Relaxed structures: Al3FeCo2Ni2

A uniaxial stress strained Al3FeCo2Ni2 along [100]. Positive strain is tensile. Indices refer to the conventional cell of the ordered crystal (I4mm). On the tetragonal axes of the simpler crystal in which Al and Fe aren't told apart, [100] is of the type <110>. The atoms and the rest of the lattice relaxed, so that the only stress is the imposed one.

Al3FeCo2Ni2 (I4mm), -0.8% uniaxial strain along [100], spin-polarized, relaxed in PBEsol (VASP):
{"group": "Imm2", "cell": {"a": 4.014, "b": 4.043, "c": 11.222}, "sites": [["Al", "2a", 0, 0, 0.1249], ["Al", "2a", 0, 0, 0.3769], ["Al", "2a", 0, 0, 0.8719], ["Co", "2b", 0, 0.5, 0.2473], ["Co", "2b", 0, 0.5, 0.7473], ["Fe", "2a", 0, 0, 0.629], ["Ni", "2b", 0, 0.5, 0.0013], ["Ni", "2b", 0, 0.5, 0.5013]]}

Al3FeCo2Ni2 (I4mm), +0.8% uniaxial strain along [100], spin-polarized, relaxed in PBEsol (VASP):
{"group": "Imm2", "cell": {"a": 4.049, "b": 4.079, "c": 11.107}, "sites": [["Al", "2a", 0, 0, 0.1282], ["Al", "2a", 0, 0, 0.6227], ["Al", "2a", 0, 0, 0.8751], ["Co", "2b", 0, 0.5, 0.2527], ["Co", "2b", 0, 0.5, 0.7528], ["Fe", "2a", 0, 0, 0.3712], ["Ni", "2b", 0, 0.5, 0.4987], ["Ni", "2b", 0, 0.5, 0.9986]]}

Al3FeCo2Ni2 (I4mm), +1.6% uniaxial strain along [100], spin-polarized, relaxed in PBEsol (VASP):
{"group": "Imm2", "cell": {"a": 4.051, "b": 4.112, "c": 11.058}, "sites": [["Al", "2a", 0, 0, 0.1283], ["Al", "2a", 0, 0, 0.6225], ["Al", "2a", 0, 0, 0.8751], ["Co", "2b", 0, 0.5, 0.2527], ["Co", "2b", 0, 0.5, 0.7529], ["Fe", "2a", 0, 0, 0.3713], ["Ni", "2b", 0, 0.5, 0.4987], ["Ni", "2b", 0, 0.5, 0.9986]]}

Al3FeCo2Ni2 (I4mm), +1.6% uniaxial strain along [100], other dimensions held, spin-polarized, relaxed in PBEsol (VASP):
{"group": "Imm2", "cell": {"a": 4.047, "b": 4.112, "c": 11.16}, "sites": [["Al", "2a", 0, 0, 0.1283], ["Al", "2a", 0, 0, 0.6227], ["Al", "2a", 0, 0, 0.8751], ["Co", "2b", 0, 0.5, 0.2527], ["Co", "2b", 0, 0.5, 0.7529], ["Fe", "2a", 0, 0, 0.3711], ["Ni", "2b", 0, 0.5, 0.4987], ["Ni", "2b", 0, 0.5, 0.9985]]}
